Relaxed structures: Nb2AsP

The amount of Hf in Nb2AsP was varied, by putting it in place of one Nb atom (site 5 of 6) in cells of 36, 24 and 12 atoms. In each cell the atoms and the lattice relaxed.

Nb2AsP (Cm), relaxed in PBEsol (Quantum ESPRESSO):
{"group": "Cm", "cell": {"a": 11.936, "b": 3.368, "c": 10.175, "beta": 106.41}, "sites": [["As", "2a", 0.1667, 0.5, 0.3886], ["As", "2a", 0.17, 0.5, 0.7259], ["As", "2a", 0.4173, 0.5, 0.3043], ["Nb", "2a", 0.2457, 0, 0.2412], ["Nb", "2a", 0.2524, 0, 0.9234], ["Nb", "2a", 0.255, 0, 0.5853], ["Nb", "2a", 0.4975, 0, 0.5053], ["Nb", "2a", 0.4975, 0, 0.8354], ["Nb", "2a", 0.4999, 0, 0.1582], ["P", "2a", 0.1662, 0.5, 0.0529], ["P", "2a", 0.4174, 0.5, 0.9717], ["P", "2a", 0.4189, 0.5, 0.6427]]}

Nb2AsP (Cm), relaxed in r2SCAN (VASP):
{"group": "Cm", "cell": {"a": 12.13, "b": 3.398, "c": 10.257, "beta": 106.27}, "sites": [["As", "2a", 0.1665, 0.5, 0.3887], ["As", "2a", 0.1695, 0.5, 0.7255], ["As", "2a", 0.4167, 0.5, 0.3042], ["Nb", "2a", 0.0002, 0.5, 0.1586], ["Nb", "2a", 0.2462, 0, 0.2417], ["Nb", "2a", 0.2526, 0, 0.9232], ["Nb", "2a", 0.2552, 0, 0.5853], ["Nb", "2a", 0.4979, 0, 0.8354], ["Nb", "2a", 0.4979, 0, 0.5052], ["P", "2a", 0.1659, 0.5, 0.053], ["P", "2a", 0.4171, 0.5, 0.9717], ["P", "2a", 0.4185, 0.5, 0.6422]]}

Hf substituting for Nb (site 5 of 6) in Nb2AsP (Cm), 5.56% Hf, relaxed in PBEsol (Quantum ESPRESSO):
36
Lattice="-5.989 5.056 0.0169 5.989 5.056 -0.0169 2.8468 0 -9.7912" pbc="T T T"
P 3.749 3.371 -9.514
P -2.23 5.078 -9.466
P 3.759 6.719 -9.483
Nb -0.388 3.371 -9.027
Nb 5.589 5.053 -9.042
Nb -0.4 6.745 -9.025
Nb 2.405 1.692 -8.173
Nb 2.405 5.05 -8.173
Nb 2.399 8.427 -8.165
As 6.014 3.371 -7.115
As 0.028 5.052 -7.098
As 6.017 6.745 -7.115
P 2.806 3.371 -6.299
P -3.188 5.058 -6.277
P 2.801 6.739 -6.294
Nb -1.388 3.371 -5.719
Nb 4.598 5.056 -5.745
Nb -1.391 6.742 -5.728
Nb 1.471 1.695 -4.957
Nb 1.471 5.046 -4.957
Nb 1.467 8.427 -4.957
As -0.883 1.682 -3.799
As 5.096 3.371 -3.843
As -0.883 5.059 -3.799
As 1.857 3.371 -2.98
As -4.115 5.079 -2.994
As 1.874 6.718 -3.011
Nb -2.252 3.371 -2.358
Nb 3.727 5.061 -2.376
Nb -2.262 6.736 -2.359
Hf 0.465 8.427 -1.557
Nb 0.451 1.679 -1.545
Nb 0.451 5.062 -1.545
P -1.841 1.683 -0.517
P 4.132 3.371 -0.509
P -1.841 5.058 -0.517

Hf substituting for Nb (site 5 of 6) in Nb2AsP (Cm), 8.33% Hf, relaxed in PBEsol (Quantum ESPRESSO):
24
Lattice="-5.9987 1.6868 0.0173 -0.0011 6.7432 -0.0006 -3.146 -1.6844 -9.7887" pbc="T T T"
P -8.232 0.025 -9.462
P -8.234 3.351 -9.461
Nb -6.394 1.686 -9.018
Nb -6.397 5.062 -9.02
Nb -3.588 0.001 -8.161
Nb -3.597 3.372 -8.163
As -5.97 0.001 -7.088
As -5.973 3.375 -7.093
P -3.19 1.686 -6.286
P -3.191 5.06 -6.289
Nb -7.393 1.689 -5.717
Nb -7.393 5.058 -5.722
Nb -4.52 3.374 -4.958
Nb -4.529 -0.001 -4.946
As -6.878 3.373 -3.787
As -6.893 6.746 -3.815
As -4.126 1.709 -2.998
As -4.117 5.036 -2.997
Nb -2.262 3.359 -2.365
Nb -2.27 6.758 -2.368
Nb -5.542 3.374 -1.527
Hf -5.539 6.742 -1.54
P -1.84 1.68 -0.519
P -1.868 5.065 -0.497

Hf substituting for Nb (site 5 of 6) in Nb2AsP (Cm), 16.7% Hf, relaxed in PBEsol (Quantum ESPRESSO):
12
Lattice="0 -3.3739 0 -6.0351 1.6869 0.0101 2.8574 0 -9.8368" pbc="T T T"
P -2.251 -1.687 -9.478
Nb -0.409 0 -9.055
Nb -3.631 0 -8.186
As 0.018 -1.687 -7.126
P -3.215 -1.687 -6.313
Nb -1.416 0 -5.765
Nb -4.558 0 -4.988
As -0.894 -1.687 -3.845
As -4.136 -1.687 -3.039
Nb -2.291 0 -2.387
Hf -5.57 0 -1.543
P -1.878 -1.687 -0.507

Hf substituting for Nb (site 5 of 6) in Nb2AsP (Cm), 16.7% Hf, relaxed in r2SCAN (VASP):
12
Lattice="0 -3.4052 0 -6.1238 1.7026 -0.0015 2.8805 0 -9.9099" pbc="T T T"
P -2.3 -1.703 -9.573
Nb -0.433 0 -9.132
Nb -3.7 0 -8.259
As 0.009 -1.703 -7.181
P -3.271 -1.703 -6.364
Nb -1.449 0 -5.812
Nb -4.638 0 -5.033
As -0.913 -1.703 -3.874
As -4.205 -1.703 -3.061
Nb -2.335 0 -2.412
Hf -5.662 0 -1.57
P -1.897 -1.703 -0.516
